Relaxed structures: InAlO3

Films of InAlO3 with (010) faces were cut to different thicknesses. Each has the bulk's composition, and bare surfaces. Indices refer to the conventional cell of the ordered crystal (Cc). The in-plane lattice was held at the bulk's, and all atoms relaxed.

InAlO3 (Cc), relaxed in PBEsol (GPAW):
{"group": "Cc", "cell": {"a": 9.815, "b": 6.08, "c": 5.412, "beta": 111.27}, "sites": [["Al", "4a", 0.3199, 0.3799, 0.4542], ["In", "4a", 0.1523, 0.1247, 0.8458], ["O", "4a", 0.0099, 0.0862, 0.0482], ["O", "4a", 0.2517, 0.3961, 0.0954], ["O", "4a", 0.2661, 0.1424, 0.5841]]}

The (010) surface of InAlO3 (Cc), 6.1 Å film, relaxed in PBEsol (GPAW):
20
Lattice="9.3316 0.0014 0 -1.0751 5.3046 0 0 0 18.0185" pbc="T T F"
O 9.248 0.002 6.36
O 1.523 4.307 6.649
O 6.361 1.986 6.808
In 7.115 3.775 6.929
Al 1.499 0.257 7.001
O 1.846 1.539 8.123
In 2.556 3.606 8.209
Al 6.114 1.027 8.27
O 6.09 4.832 8.431
O 4.612 0.19 8.645
O 4.074 2.842 9.373
O 6.627 2.18 9.588
Al 5.576 3.679 9.749
In 3.093 0.953 9.809
O 1.308 4.192 9.896
Al 0.961 2.91 11.018
In 7.653 1.123 11.089
O 5.823 4.638 11.211
O 2.06 1.655 11.369
O 8.711 2.654 11.658

The (010) surface of InAlO3 (Cc), 9.1 Å film, relaxed in PBEsol (GPAW) (doubtful: the cells may differ in a second way, such as a distortion that only some of them made, so their differences needn't come from the stated change):
30
Lattice="9.3316 0.0014 0 -1.0751 5.3046 0 0 0 21.0557" pbc="T T F"
O 1.613 4.424 6.487
O 8.147 5.243 6.493
Al 1.522 0.281 6.926
O 6.578 1.849 7.023
In 7.221 3.672 7.147
O 1.871 1.652 7.941
In 2.549 3.687 8.104
Al 6.201 0.865 8.432
O 4.586 0.214 8.614
O 6.106 4.645 8.659
O 3.945 2.89 9.467
O 1.11 4.359 9.61
In 2.978 1.039 9.659
O 6.532 1.946 9.839
Al 5.542 3.47 9.929
Al 0.876 3.469 11.127
O 1.866 1.946 11.217
In 7.644 1.039 11.397
O 5.776 4.36 11.446
O 8.611 2.891 11.588
O 9.252 0.215 12.442
O 1.441 4.645 12.397
Al 1.536 0.864 12.624
In 7.215 3.688 12.952
O 6.537 1.653 13.115
In 2.555 3.671 13.908
O 1.912 1.849 14.033
Al 6.188 0.282 14.13
O 6.279 4.425 14.569
O 3.481 5.243 14.562

The (010) surface of InAlO3 (Cc), 12.1 Å film, relaxed in PBEsol (GPAW):
40
Lattice="9.3316 0.0014 0 -1.0751 5.3046 0 0 0 24.0928" pbc="T T F"
O 8.133 5.284 6.442
O 1.491 4.319 6.627
O 6.511 1.845 6.849
Al 1.482 0.274 7.005
In 7.209 3.652 6.964
O 1.85 1.592 8.082
In 2.536 3.656 8.205
Al 6.198 0.863 8.285
O 6.061 4.616 8.441
O 4.59 0.219 8.575
O 3.975 2.865 9.505
O 6.624 1.978 9.649
In 3.047 1.011 9.764
Al 5.601 3.478 9.769
O 1.287 4.321 9.844
O 5.893 4.436 11.221
In 7.672 1.109 11.291
Al 1.002 3.38 11.314
O 1.959 1.837 11.412
O 8.656 2.914 11.558
O 9.194 0.262 12.535
O 1.422 4.489 12.681
Al 1.54 0.728 12.778
In 7.134 3.761 12.802
O 6.43 1.784 12.872
O 1.825 1.669 14.249
Al 6.139 0.825 14.323
In 2.509 3.664 14.329
O 6.086 4.63 14.444
O 4.512 0.213 14.587
O 4.052 2.871 15.517
O 6.599 1.964 15.652
Al 5.66 3.515 15.808
In 3.074 1.004 15.888
O 1.312 4.244 16.011
In 7.746 1 17.129
Al 0.944 2.926 17.088
O 5.974 4.498 17.244
O 2.029 1.667 17.466
O 8.671 2.631 17.651
